Relaxed structures: BaTiO3

A uniaxial stress strained BaTiO3 along [0001]. Positive strain is tensile. The atoms and the rest of the lattice relaxed, so that the only stress is the imposed one.

BaTiO3 (R3m), relaxed in PBEsol (VASP):
{"group": "R3m", "cell": {"a": 5.635, "c": 6.923}, "sites": [["Ba", "3a", 0, 0, 0], ["O", "9b", 0.1685, 0.3371, 0.3202], ["Ti", "3a", 0, 0, 0.5104]]}

BaTiO3 (R3m), -3% uniaxial strain along [0001], relaxed in PBEsol (VASP):
{"group": "R3m", "cell": {"a": 5.661, "c": 6.715}, "sites": [["Ba", "3a", 0, 0, 0.002], ["O", "9b", 0.003, 0.5015, 0.0109], ["Ti", "3a", 0, 0, 0.4943]]}

BaTiO3 (R3m), -3% uniaxial strain along [0001], relaxed in LDA (GPAW):
{"group": "R3m", "cell": {"a": 5.623, "c": 6.657}, "sites": [["Ba", "3a", 0, 0, 0.0029], ["O", "9b", 0.0023, 0.5012, 0.0098], ["Ti", "3a", 0, 0, 0.4965]]}

BaTiO3 (R3m), -3% uniaxial strain along [0001], relaxed in PBE (SIESTA):
{"group": "R3m", "cell": {"a": 5.751, "c": 6.862}, "sites": [["Ba", "3a", 0, 0, 0.0001], ["O", "9b", 0.0061, 0.5031, 0.0138], ["Ti", "3a", 0, 0, 0.4874]]}

BaTiO3 (R3m), -1.5% uniaxial strain along [0001], relaxed in PBEsol (VASP):
{"group": "R3m", "cell": {"a": 5.647, "c": 6.819}, "sites": [["Ba", "3a", 0, 0, 0.0011], ["O", "9b", 0.0034, 0.5017, 0.012], ["Ti", "3a", 0, 0, 0.492]]}

BaTiO3 (R3m), -1.5% uniaxial strain along [0001], relaxed in LDA (GPAW):
{"group": "R3m", "cell": {"a": 5.607, "c": 6.759}, "sites": [["Ba", "3a", 0, 0, 0.0021], ["O", "9b", 0.0027, 0.5014, 0.0109], ["Ti", "3a", 0, 0, 0.4942]]}

BaTiO3 (R3m), -1.5% uniaxial strain along [0001], relaxed in PBE (SIESTA):
{"group": "R3m", "cell": {"a": 5.741, "c": 6.969}, "sites": [["Ba", "3a", 0, 0, 0.9992], ["O", "9b", 0.0065, 0.5032, 0.0148], ["Ti", "3a", 0, 0, 0.4852]]}

BaTiO3 (R3m), +1.5% uniaxial strain along [0001], relaxed in PBEsol (VASP):
{"group": "R3m", "cell": {"a": 5.625, "c": 7.027}, "sites": [["Ba", "3a", 0, 0, 0.0014], ["O", "9b", 0.1687, 0.3374, 0.319], ["Ti", "3a", 0, 0, 0.5128]]}

BaTiO3 (R3m), +1.5% uniaxial strain along [0001], relaxed in LDA (GPAW):
{"group": "R3m", "cell": {"a": 5.581, "c": 6.965}, "sites": [["Ba", "3a", 0, 0, 0.0001], ["O", "9b", 0.1684, 0.3367, 0.3202], ["Ti", "3a", 0, 0, 0.5104]]}

BaTiO3 (R3m), +1.5% uniaxial strain along [0001], relaxed in PBE (SIESTA):
{"group": "R3m", "cell": {"a": 5.731, "c": 7.181}, "sites": [["Ba", "3a", 0, 0, 0.0036], ["O", "9b", 0.1702, 0.3404, 0.316], ["Ti", "3a", 0, 0, 0.5195]]}

BaTiO3 (R3m), +3% uniaxial strain along [0001], relaxed in PBEsol (VASP):
{"group": "R3m", "cell": {"a": 5.617, "c": 7.131}, "sites": [["Ba", "3a", 0, 0, 0.0031], ["O", "9b", 0.1688, 0.3376, 0.3176], ["Ti", "3a", 0, 0, 0.5151]]}

BaTiO3 (R3m), +3% uniaxial strain along [0001], relaxed in LDA (GPAW):
{"group": "R3m", "cell": {"a": 5.571, "c": 7.068}, "sites": [["Ba", "3a", 0, 0, 0.0017], ["O", "9b", 0.1685, 0.337, 0.3188], ["Ti", "3a", 0, 0, 0.513]]}

BaTiO3 (R3m), +3% uniaxial strain along [0001], relaxed in PBE (SIESTA):
{"group": "R3m", "cell": {"a": 5.724, "c": 7.287}, "sites": [["Ba", "3a", 0, 0, 0.0053], ["O", "9b", 0.1703, 0.3406, 0.3148], ["Ti", "3a", 0, 0, 0.5214]]}

BaTiO3 (R3m), +3% uniaxial strain along [0001], other dimensions held, relaxed in PBEsol (VASP):
{"group": "R3m", "cell": {"a": 5.635, "c": 7.131}, "sites": [["Ba", "3a", 0, 0, 0.0034], ["O", "9b", 0.1691, 0.3381, 0.3173], ["Ti", "3a", 0, 0, 0.5158]]}

BaTiO3 (R3m), +3% uniaxial strain along [0001], other dimensions held, relaxed in LDA (GPAW):
{"group": "R3m", "cell": {"a": 5.593, "c": 7.068}, "sites": [["Ba", "3a", 0, 0, 0.0021], ["O", "9b", 0.1688, 0.3376, 0.3184], ["Ti", "3a", 0, 0, 0.5138]]}

BaTiO3 (R3m), +3% uniaxial strain along [0001], other dimensions held, relaxed in PBE (SIESTA):
{"group": "R3m", "cell": {"a": 5.735, "c": 7.287}, "sites": [["Ba", "3a", 0, 0, 0.0055], ["O", "9b", 0.1705, 0.3409, 0.3146], ["Ti", "3a", 0, 0, 0.5217]]}
